Relaxed structures: Sc4TiSb5

Films of Sc4TiSb5 were cut with (001), (100) or (110) faces. Each has the bulk's composition, and bare surfaces. Indices refer to the conventional cell of the ordered crystal (I4/mmm). On the cubic axes of the simpler crystal in which Sc and Ti aren't told apart, (001) is of the type {100}, (100) is of the type {110} and (110) is of the type {100}. The in-plane lattice was held at the bulk's, and all atoms relaxed.

Sc4TiSb5 (I4/mmm), relaxed in PBEsol:
{"group": "I4/mmm", "cell": {"a": 4.062, "c": 28.713}, "sites": [["Sb", "2b", 0, 0, 0.5], ["Sb", "4e", 0, 0, 0.0968], ["Sb", "4e", 0, 0, 0.2996], ["Sc", "4e", 0, 0, 0.1982], ["Sc", "4e", 0, 0, 0.4001], ["Ti", "2a", 0, 0, 0]]}

The (001) surface of Sc4TiSb5 (I4/mmm), 14.4 Å film, relaxed in r2SCAN:
10
Lattice="4.1155 0 0 0 4.1155 0 0 0 24.5074" pbc="T T F"
Sb 0 0 6.321
Sc 2.058 2.058 6.62
Sc 0 0 9.325
Sb 2.058 2.058 9.468
Sb 0 0 12.254
Ti 2.058 2.058 12.254
Sb 2.058 2.058 15.04
Sc 0 0 15.183
Sc 2.058 2.058 17.887
Sb 0 0 18.187

The (001) surface of Sc4TiSb5 (I4/mmm), 14.4 Å film, relaxed in PBEsol:
10
Lattice="4.062 0 0 0 4.062 0 0 0 24.5074" pbc="T T F"
Sb 0 0 6.383
Sc 2.031 2.031 6.689
Sc 0 0 9.358
Sb 2.031 2.031 9.504
Sb 0 0 12.254
Ti 2.031 2.031 12.254
Sb 2.031 2.031 15.004
Sc 0 0 15.15
Sc 2.031 2.031 17.819
Sb 0 0 18.125

The (100) surface of Sc4TiSb5 (I4/mmm), 8.1 Å film, relaxed in r2SCAN:
40
Lattice="29.0951 0 0 0 4.1155 0 0 0 19.0926" pbc="T T F"
Sb 0 2.058 6.232
Sb 5.893 2.058 6.184
Sb 23.202 2.058 6.184
Sb 11.848 2.058 6.363
Sb 17.247 2.058 6.363
Sc 2.951 2.058 6.608
Sc 26.144 2.058 6.608
Sc 8.821 2.058 6.742
Sc 20.274 2.058 6.742
Ti 14.548 2.058 7.119
Ti 0 0 8.245
Sc 5.812 0 8.26
Sc 23.283 0 8.26
Sc 11.677 0 8.442
Sc 17.418 0 8.442
Sb 2.847 0 8.493
Sb 26.248 0 8.493
Sb 8.749 0 8.64
Sb 20.346 0 8.64
Sb 14.548 0 8.87
Sb 0 2.058 10.223
Sb 5.799 2.058 10.452
Sb 23.296 2.058 10.452
Sb 11.7 2.058 10.6
Sb 17.395 2.058 10.6
Sc 2.87 2.058 10.651
Sc 26.225 2.058 10.651
Sc 8.736 2.058 10.833
Ti 14.548 2.058 10.848
Sc 20.359 2.058 10.833
Ti 0 0 11.974
Sc 5.727 0 12.351
Sc 23.369 0 12.351
Sc 11.596 0 12.485
Sc 17.499 0 12.485
Sb 2.7 0 12.73
Sb 26.395 0 12.73
Sb 8.655 0 12.909
Sb 14.548 0 12.861
Sb 20.44 0 12.909

The (100) surface of Sc4TiSb5 (I4/mmm), 8.1 Å film, relaxed in PBEsol:
40
Lattice="28.7132 0 0 0 4.062 0 0 0 19.0926" pbc="T T F"
Sb 0 2.031 6.227
Sb 5.818 2.031 6.196
Sb 22.895 2.031 6.196
Sb 11.697 2.031 6.383
Sb 17.016 2.031 6.383
Sc 2.902 2.031 6.632
Sc 25.812 2.031 6.632
Sc 8.706 2.031 6.773
Sc 20.007 2.031 6.773
Ti 14.357 2.031 7.172
Ti 0 0 8.229
Sc 5.725 0 8.281
Sc 22.988 0 8.281
Sb 2.81 0 8.52
Sc 11.519 0 8.471
Sc 17.194 0 8.471
Sb 25.904 0 8.52
Sb 8.625 0 8.677
Sb 20.088 0 8.677
Sb 14.357 0 8.925
Sb 0 2.031 10.168
Sb 5.732 2.031 10.416
Sb 22.982 2.031 10.416
Sc 2.838 2.031 10.621
Sb 11.547 2.031 10.573
Sb 17.166 2.031 10.573
Sc 25.875 2.031 10.621
Sc 8.632 2.031 10.812
Sc 20.082 2.031 10.812
Ti 14.357 2.031 10.863
Ti 0 0 11.921
Sc 5.65 0 12.32
Sc 23.063 0 12.32
Sc 11.455 0 12.461
Sc 17.258 0 12.461
Sb 2.66 0 12.71
Sb 26.053 0 12.71
Sb 8.539 0 12.897
Sb 14.357 0 12.865
Sb 20.175 0 12.897

The (110) surface of Sc4TiSb5 (I4/mmm), 11.5 Å film, relaxed in r2SCAN:
40
Lattice="5.8202 0 0 -2.9101 14.5475 0 0 0 21.6162" pbc="T T F"
Sb 0 5.818 6.239
Sb 2.91 8.73 6.239
Sb 2.91 2.779 6.27
Sb 0 11.768 6.27
Sb 0 0 6.467
Sc 0 2.908 6.6
Sc 2.91 5.778 6.559
Sc 0 8.769 6.559
Sc 2.91 11.639 6.6
Ti 2.91 0 6.826
Ti 0 0 9.324
Sc 2.91 2.917 9.268
Sc 0 5.785 9.26
Sc 2.91 8.763 9.26
Sc 0 11.631 9.268
Sb 0 2.831 9.431
Sb 2.91 5.826 9.402
Sb 0 8.722 9.402
Sb 2.91 11.716 9.431
Sb 2.91 0 9.484
Sb 0 0 12.132
Sb 2.91 2.831 12.185
Sb 0 5.826 12.214
Sb 2.91 8.722 12.214
Sb 0 11.716 12.185
Ti 2.91 0 12.293
Sc 0 2.917 12.348
Sc 2.91 11.631 12.348
Sc 2.91 5.785 12.356
Sc 0 8.763 12.356
Ti 0 0 14.79
Sc 2.91 2.908 15.016
Sc 0 11.639 15.016
Sb 2.91 0 15.149
Sc 0 5.778 15.057
Sc 2.91 8.769 15.057
Sb 0 2.779 15.346
Sb 2.91 11.768 15.346
Sb 2.91 5.818 15.377
Sb 0 8.73 15.377

The (110) surface of Sc4TiSb5 (I4/mmm), 11.5 Å film, relaxed in PBEsol:
40
Lattice="5.7445 0 0 -2.8722 14.3566 0 0 0 21.6162" pbc="T T F"
Sb 2.872 2.746 6.307
Sb 0 5.746 6.281
Sb 2.872 8.61 6.281
Sb 0 11.611 6.307
Sb 0 0 6.498
Sc 2.872 5.694 6.617
Sc 0 8.663 6.617
Sc 0 2.874 6.663
Sc 2.872 11.482 6.663
Ti 2.872 0 6.877
Ti 0 0 9.313
Sc 2.872 2.885 9.267
Sc 0 5.699 9.266
Sc 2.872 8.658 9.266
Sc 0 11.472 9.267
Sb 2.872 5.757 9.438
Sb 0 8.599 9.438
Sb 2.872 0 9.524
Sb 0 2.791 9.469
Sb 2.872 11.566 9.469
Sb 0 0 12.092
Sb 2.872 2.791 12.147
Sb 0 11.566 12.147
Sb 0 5.757 12.179
Sb 2.872 8.599 12.179
Ti 2.872 0 12.303
Sc 0 2.885 12.349
Sc 2.872 5.699 12.35
Sc 0 8.658 12.35
Sc 2.872 11.472 12.349
Ti 0 0 14.739
Sc 2.872 2.874 14.954
Sc 0 5.694 14.999
Sc 2.872 8.663 14.999
Sc 0 11.482 14.954
Sb 2.872 0 15.119
Sb 0 2.746 15.309
Sb 2.872 5.746 15.335
Sb 0 8.61 15.335
Sb 2.872 11.611 15.309
